Relaxed structures: TiWSi4

One point defect at a time was put into TiWSi4: Si vacancy (next to 9 Si, 3 Ti and 2 W); Ti vacancy; W vacancy. The perfect cell has 36 atoms. Its lattice was held, and the atoms relaxed.

A neutral Si vacancy (next to 9 Si, 3 Ti and 2 W) in TiWSi4 (F222), 36-atom cell, relaxed in PBEsol (GPAW):
35
Lattice="6.9814 0 4.2687 -6.9814 0 4.2687 0 -8.2032 0" pbc="T T T"
W 0.001 -4.096 0.016
Si 0.022 -1.296 0.017
Si 0.102 -6.901 0.108
Ti -1.202 -6.141 2.129
Si 1.164 -5.066 2.134
Si -1.166 -3.286 2.137
Ti 1.164 -2.099 2.134
Si -1.065 -0.702 2.139
Si 3.392 -0.702 2.13
Si 2.225 -6.901 4.16
Si -0.001 -5.473 4.245
W -4.628 0 4.199
Si -2.327 -6.901 4.269
Si -4.653 -5.473 4.292
Si 4.654 -5.43 4.269
W -2.327 -4.114 4.269
W 2.326 -4.096 4.253
Si -4.648 -2.795 4.266
Si -0.006 -2.795 4.272
Si 4.654 -2.77 4.269
Si -2.327 -1.315 4.269
Si 2.305 -1.296 4.251
W -0.026 0 4.338
W 4.654 -0.008 4.269
Si -1.142 -7.395 6.447
Si 3.469 -7.395 6.359
Ti 1.164 -6.151 6.403
Ti -3.452 -6.141 6.409
Si -1.153 -4.897 6.412
Si 3.48 -4.897 6.394
Si -3.488 -3.286 6.4
Si 1.164 -3.303 6.403
Ti -1.163 -2.027 6.405
Ti 3.491 -2.027 6.401
Si 1.164 -0.778 6.403

A neutral Ti vacancy in TiWSi4 (F222), 36-atom cell, relaxed in PBEsol (GPAW):
{"group": "C222", "cell": {"a": 8.537, "b": 13.963, "c": 8.203}, "sites": [["Si", "4i", 0, 0, 0.348], ["Si", "4j", 0, 0.5, 0.1552], ["Si", "4k", 0.25, 0.25, 0.5911], ["Si", "4k", 0.25, 0.25, 0.9125], ["Si", "8l", 0.0002, 0.1673, 0.1542], ["Si", "8l", 0.0012, 0.3371, 0.6506], ["Si", "8l", 0.2398, 0.4217, 0.4228], ["Si", "8l", 0.2499, 0.4163, 0.0925], ["Ti", "2a", 0, 0, 0], ["Ti", "4g", 0, 0.3335, 0], ["Ti", "4h", 0, 0.1668, 0.5], ["W", "4k", 0.25, 0.25, 0.2526], ["W", "8l", 0.247, 0.0843, 0.7518]]}

A neutral W vacancy in TiWSi4 (F222), 36-atom cell, relaxed in PBEsol (GPAW):
{"group": "C222", "cell": {"a": 8.537, "b": 13.963, "c": 8.203}, "sites": [["Si", "4i", 0, 0, 0.1622], ["Si", "4j", 0, 0.5, 0.3382], ["Si", "4k", 0.25, 0.25, 0.5966], ["Si", "4k", 0.25, 0.25, 0.9029], ["Si", "8l", 0, 0.3334, 0.8368], ["Si", "8l", 0.0011, 0.1644, 0.6636], ["Si", "8l", 0.2414, 0.0775, 0.4211], ["Si", "8l", 0.2487, 0.0833, 0.0987], ["Ti", "4k", 0.25, 0.25, 0.2538], ["Ti", "8l", 0.2495, 0.4156, 0.7509], ["W", "2b", 0, 0.5, 0], ["W", "4g", 0, 0.1681, 0], ["W", "4h", 0, 0.3331, 0.5]]}
